Computed properties of Li2Ag2SeTe (P4mm)

This crystal was modelled from Na2Ag2SeTe (P4mm; itself made from KAgSe by substitution) by replacing Na by Li.

We optimised the atoms and lattice with plane-wave PBEsol in GPAW, keeping the symmetry. For comparison we relaxed it with the machine-learned potential PET-MAD-S 1.6.

Computing times, on virtual CPUs of a shared server
Method | k-points | One run
PBEsol (GPAW) | 6×6×4 | 56 s on 2 CPUs
PET-MAD-S 1.6 | n/a | 1.5 s on 1 CPU
One run is the wall time to compute the 6-atom cell from scratch, at fixed geometry with those k-points, plus any analysis of its bands, orbitals and charges, which differs between methods.

Spin-orbit coupling is left out of the properties listed below, though the crystal holds Te.

data_Li2Ag2SeTe
_symmetry_space_group_name_H-M 'P4mm'
_symmetry_Int_Tables_number 99
_cell_length_a 4.154
_cell_length_b 4.154
_cell_length_c 6.853
_cell_angle_alpha 90
_cell_angle_beta 90
_cell_angle_gamma 90
loop_
_atom_site_label
_atom_site_fract_x
_atom_site_fract_y
_atom_site_fract_z
Li1 0 0 0.6835
Li2 0.5 0.5 0.3362
Se1 0.5 0.5 0.7252
Ag1 0 0.5 0.9895
Te1 0 0 0.2761

At 0 K, PBEsol finds no imaginary vibration at the zone centre, though PET-MAD-S 1.6 finds it unstable, with imaginary vibration at the zone centre (down to 54i cm⁻¹).

Property | PBEsol | PET-MAD-S 1.6
Band gap (eV) | 0.27 | n/a
Formation energy (eV/atom) | −0.570 | −0.666
Volume per atom (Å³) | 19.71 | 20.59
Bulk modulus (GPa) | 43 | n/a
Shear modulus (GPa) | 16 | n/a
Debye temperature from elasticity (K) | 199 | n/a
Highest TO phonon at Γ (cm⁻¹) | 301 | 283

The PBEsol gap is so narrow that the bands may be crossed or inverted.